Relaxed structures: In2Al3As3P2

Hydrostatic pressure was applied to In2Al3As3P2. The atoms and the lattice relaxed at each pressure.

In2Al3As3P2 (R3m), relaxed in MS-B86bl (VASP):
{"group": "R3m", "cell": {"a": 4.106, "c": 50.177}, "sites": [["Al", "3a", 0, 0, 0.0013], ["Al", "3a", 0, 0, 0.2007], ["Al", "3a", 0, 0, 0.4], ["As", "3a", 0, 0, 0.0507], ["As", "3a", 0, 0, 0.6523], ["As", "3a", 0, 0, 0.8517], ["In", "3a", 0, 0, 0.5995], ["In", "3a", 0, 0, 0.7989], ["P", "3a", 0, 0, 0.2479], ["P", "3a", 0, 0, 0.4472]]}

In2Al3As3P2 (R3m), relaxed in AM05 (SIESTA):
{"group": "R3m", "cell": {"a": 4.099, "c": 50.087}, "sites": [["Al", "3a", 0, 0, 0.0014], ["Al", "3a", 0, 0, 0.2006], ["Al", "3a", 0, 0, 0.4], ["As", "3a", 0, 0, 0.0508], ["As", "3a", 0, 0, 0.6523], ["As", "3a", 0, 0, 0.8516], ["In", "3a", 0, 0, 0.5994], ["In", "3a", 0, 0, 0.7988], ["P", "3a", 0, 0, 0.2479], ["P", "3a", 0, 0, 0.4473]]}

In2Al3As3P2 (R3m), at 1.5 GPa, relaxed in r2SCAN (our DFT code):
{"group": "R3m", "cell": {"a": 4.054, "c": 49.575}, "sites": [["Al", "3a", 0, 0, 0.6001], ["Al", "3a", 0, 0, 0.7994], ["Al", "3a", 0, 0, 0.9986], ["As", "3a", 0, 0, 0.1483], ["As", "3a", 0, 0, 0.3476], ["As", "3a", 0, 0, 0.9493], ["In", "3a", 0, 0, 0.2012], ["In", "3a", 0, 0, 0.4004], ["P", "3a", 0, 0, 0.5529], ["P", "3a", 0, 0, 0.7521]]}

In2Al3As3P2 (R3m), at 1.5 GPa, relaxed in PBEsol (our DFT code):
{"group": "R3m", "cell": {"a": 4.045, "c": 49.403}, "sites": [["Al", "3a", 0, 0, 0.6001], ["Al", "3a", 0, 0, 0.7995], ["Al", "3a", 0, 0, 0.9987], ["As", "3a", 0, 0, 0.1484], ["As", "3a", 0, 0, 0.3477], ["As", "3a", 0, 0, 0.9492], ["In", "3a", 0, 0, 0.2012], ["In", "3a", 0, 0, 0.4005], ["P", "3a", 0, 0, 0.5527], ["P", "3a", 0, 0, 0.7521]]}

In2Al3As3P2 (R3m), at 1.5 GPa, relaxed in MS-B86bl (VASP):
{"group": "R3m", "cell": {"a": 4.079, "c": 49.859}, "sites": [["Al", "3a", 0, 0, 0.0013], ["Al", "3a", 0, 0, 0.2006], ["Al", "3a", 0, 0, 0.3999], ["As", "3a", 0, 0, 0.0507], ["As", "3a", 0, 0, 0.6523], ["As", "3a", 0, 0, 0.8517], ["In", "3a", 0, 0, 0.5995], ["In", "3a", 0, 0, 0.7989], ["P", "3a", 0, 0, 0.2479], ["P", "3a", 0, 0, 0.4472]]}

In2Al3As3P2 (R3m), at 1.5 GPa, relaxed in AM05 (SIESTA):
{"group": "R3m", "cell": {"a": 4.07, "c": 49.735}, "sites": [["Al", "3a", 0, 0, 0.0014], ["Al", "3a", 0, 0, 0.2005], ["Al", "3a", 0, 0, 0.3999], ["As", "3a", 0, 0, 0.0508], ["As", "3a", 0, 0, 0.6523], ["As", "3a", 0, 0, 0.8517], ["In", "3a", 0, 0, 0.5995], ["In", "3a", 0, 0, 0.7988], ["P", "3a", 0, 0, 0.2479], ["P", "3a", 0, 0, 0.4472]]}

In2Al3As3P2 (R3m), at 3 GPa, relaxed in r2SCAN (our DFT code):
{"group": "R3m", "cell": {"a": 4.029, "c": 49.276}, "sites": [["Al", "3a", 0, 0, 0.0014], ["Al", "3a", 0, 0, 0.2005], ["Al", "3a", 0, 0, 0.3998], ["As", "3a", 0, 0, 0.0507], ["As", "3a", 0, 0, 0.6525], ["As", "3a", 0, 0, 0.8517], ["In", "3a", 0, 0, 0.5996], ["In", "3a", 0, 0, 0.7989], ["P", "3a", 0, 0, 0.2478], ["P", "3a", 0, 0, 0.4471]]}

In2Al3As3P2 (R3m), at 3 GPa, relaxed in PBEsol (our DFT code):
{"group": "R3m", "cell": {"a": 4.02, "c": 49.091}, "sites": [["Al", "3a", 0, 0, 0.6001], ["Al", "3a", 0, 0, 0.7995], ["Al", "3a", 0, 0, 0.9987], ["As", "3a", 0, 0, 0.1483], ["As", "3a", 0, 0, 0.3476], ["As", "3a", 0, 0, 0.9492], ["In", "3a", 0, 0, 0.2012], ["In", "3a", 0, 0, 0.4005], ["P", "3a", 0, 0, 0.5527], ["P", "3a", 0, 0, 0.7521]]}

In2Al3As3P2 (R3m), at 3 GPa, relaxed in MS-B86bl (VASP):
{"group": "R3m", "cell": {"a": 4.052, "c": 49.546}, "sites": [["Al", "3a", 0, 0, 0.6001], ["Al", "3a", 0, 0, 0.7994], ["Al", "3a", 0, 0, 0.9987], ["As", "3a", 0, 0, 0.1483], ["As", "3a", 0, 0, 0.3477], ["As", "3a", 0, 0, 0.9493], ["In", "3a", 0, 0, 0.201], ["In", "3a", 0, 0, 0.4005], ["P", "3a", 0, 0, 0.5528], ["P", "3a", 0, 0, 0.7522]]}

In2Al3As3P2 (R3m), at 3 GPa, relaxed in AM05 (SIESTA):
{"group": "R3m", "cell": {"a": 4.044, "c": 49.414}, "sites": [["Al", "3a", 0, 0, 0.0013], ["Al", "3a", 0, 0, 0.2005], ["Al", "3a", 0, 0, 0.3999], ["As", "3a", 0, 0, 0.0508], ["As", "3a", 0, 0, 0.6524], ["As", "3a", 0, 0, 0.8517], ["In", "3a", 0, 0, 0.5995], ["In", "3a", 0, 0, 0.7988], ["P", "3a", 0, 0, 0.2479], ["P", "3a", 0, 0, 0.4472]]}

In2Al3As3P2 (R3m), at 4.5 GPa, relaxed in r2SCAN (our DFT code):
{"group": "R3m", "cell": {"a": 4.006, "c": 48.999}, "sites": [["Al", "3a", 0, 0, 0.0014], ["Al", "3a", 0, 0, 0.2005], ["Al", "3a", 0, 0, 0.3998], ["As", "3a", 0, 0, 0.0507], ["As", "3a", 0, 0, 0.6525], ["As", "3a", 0, 0, 0.8517], ["In", "3a", 0, 0, 0.5997], ["In", "3a", 0, 0, 0.7989], ["P", "3a", 0, 0, 0.2478], ["P", "3a", 0, 0, 0.4471]]}

In2Al3As3P2 (R3m), at 4.5 GPa, relaxed in PBEsol (our DFT code):
{"group": "R3m", "cell": {"a": 3.997, "c": 48.803}, "sites": [["Al", "3a", 0, 0, 0.6002], ["Al", "3a", 0, 0, 0.7995], ["Al", "3a", 0, 0, 0.9987], ["As", "3a", 0, 0, 0.1483], ["As", "3a", 0, 0, 0.3476], ["As", "3a", 0, 0, 0.9492], ["In", "3a", 0, 0, 0.2011], ["In", "3a", 0, 0, 0.4004], ["P", "3a", 0, 0, 0.5528], ["P", "3a", 0, 0, 0.7521]]}

In2Al3As3P2 (R3m), at 4.5 GPa, relaxed in MS-B86bl (VASP):
{"group": "R3m", "cell": {"a": 4.028, "c": 49.254}, "sites": [["Al", "3a", 0, 0, 0.6001], ["Al", "3a", 0, 0, 0.7994], ["Al", "3a", 0, 0, 0.9987], ["As", "3a", 0, 0, 0.1483], ["As", "3a", 0, 0, 0.3477], ["As", "3a", 0, 0, 0.9493], ["In", "3a", 0, 0, 0.201], ["In", "3a", 0, 0, 0.4004], ["P", "3a", 0, 0, 0.5528], ["P", "3a", 0, 0, 0.7522]]}

In2Al3As3P2 (R3m), at 4.5 GPa, relaxed in AM05 (SIESTA):
{"group": "R3m", "cell": {"a": 4.02, "c": 49.111}, "sites": [["Al", "3a", 0, 0, 0.0013], ["Al", "3a", 0, 0, 0.2005], ["Al", "3a", 0, 0, 0.3998], ["As", "3a", 0, 0, 0.0508], ["As", "3a", 0, 0, 0.6524], ["As", "3a", 0, 0, 0.8517], ["In", "3a", 0, 0, 0.5996], ["In", "3a", 0, 0, 0.7989], ["P", "3a", 0, 0, 0.2479], ["P", "3a", 0, 0, 0.4472]]}
